Relaxed structures: Si3C2

The amount of B in Si3C2 was varied, by putting it in place of one C atom (site 4 of 4) in cells of 40 and 10 atoms. In each cell the atoms and the lattice relaxed.

Si3C2 (R3m), relaxed in PBEsol (Quantum ESPRESSO):
{"group": "R3m", "cell": {"a": 3.095, "c": 42.427}, "sites": [["C", "3a", 0, 0, 0.1617], ["C", "3a", 0, 0, 0.5544], ["C", "3a", 0, 0, 0.9476], ["C", "3a", 0, 0, 0.9855], ["Si", "3a", 0, 0, 0.2064], ["Si", "3a", 0, 0, 0.3343], ["Si", "3a", 0, 0, 0.3894], ["Si", "3a", 0, 0, 0.5988], ["Si", "3a", 0, 0, 0.758], ["Si", "3a", 0, 0, 0.8139]]}

B substituting for C (site 4 of 4) in Si3C2 (R3m), 6.25% B, relaxed in PBEsol (Quantum ESPRESSO) (doubtful):
{"group": "R3m", "cell": {"a": 6.22, "c": 42.457}, "sites": [["B", "3a", 0, 0, 0.9504], ["C", "3a", 0, 0, 0.161], ["C", "3a", 0, 0, 0.5544], ["C", "3a", 0, 0, 0.9891], ["C", "9b", 0.0012, 0.5006, 0.9474], ["C", "9b", 0.0014, 0.5007, 0.985], ["C", "9b", 0.0022, 0.5011, 0.1615], ["C", "9b", 0.1675, 0.335, 0.8871], ["Si", "3a", 0, 0, 0.2058], ["Si", "3a", 0, 0, 0.3351], ["Si", "3a", 0, 0, 0.3924], ["Si", "3a", 0, 0, 0.5989], ["Si", "3a", 0, 0, 0.7611], ["Si", "3a", 0, 0, 0.8157], ["Si", "9b", 0.0006, 0.5003, 0.2065], ["Si", "9b", 0.0007, 0.5003, 0.8133], ["Si", "9b", 0.0019, 0.501, 0.3338], ["Si", "9b", 0.0321, 0.516, 0.7567], ["Si", "9b", 0.0351, 0.5176, 0.3887], ["Si", "9b", 0.1673, 0.3346, 0.9319]]}

B substituting for C (site 4 of 4) in Si3C2 (R3m), 25% B, relaxed in PBEsol (Quantum ESPRESSO):
10
Lattice="-3.1328 0 0 -1.5664 2.7131 0 1.5664 -0.9044 -14.2796" pbc="T T T"
Si -1.566 0.904 -14.203
Si -1.566 0.904 -11.821
Si 0 0 -10.377
Si 0 0 -7.999
C -3.133 1.809 -7.405
Si -3.133 1.809 -5.493
C -1.566 0.904 -4.899
Si -1.566 0.904 -3.002
B 0 0 -2.118
C 0 0 -0.513
